Relaxed structures: SrMg2Bi2

In SrMg2Bi2, every Sr atom was replaced by Ca, Ba or Eu. Each began in the structure of SrMg2Bi2, and the atoms and the lattice relaxed within its symmetry.

BaMg2Bi2 (P-3m1), relaxed in PBEsol (VASP):
{"group": "P-3m1", "cell": {"a": 4.858, "c": 8.196}, "sites": [["Ba", "1a", 0, 0, 0], ["Bi", "2d", "1/3", "2/3", 0.2624], ["Mg", "2d", "1/3", "2/3", 0.6233]]}

BaMg2Bi2 (P-3m1), held on the lattice of SrMg2Bi2, relaxed in PBEsol (VASP):
{"group": "P-3m1", "cell": {"a": 4.792, "c": 7.883}, "sites": [["Ba", "1a", 0, 0, 0], ["Bi", "2d", "1/3", "2/3", 0.2585], ["Mg", "2d", "1/3", "2/3", 0.6261]]}
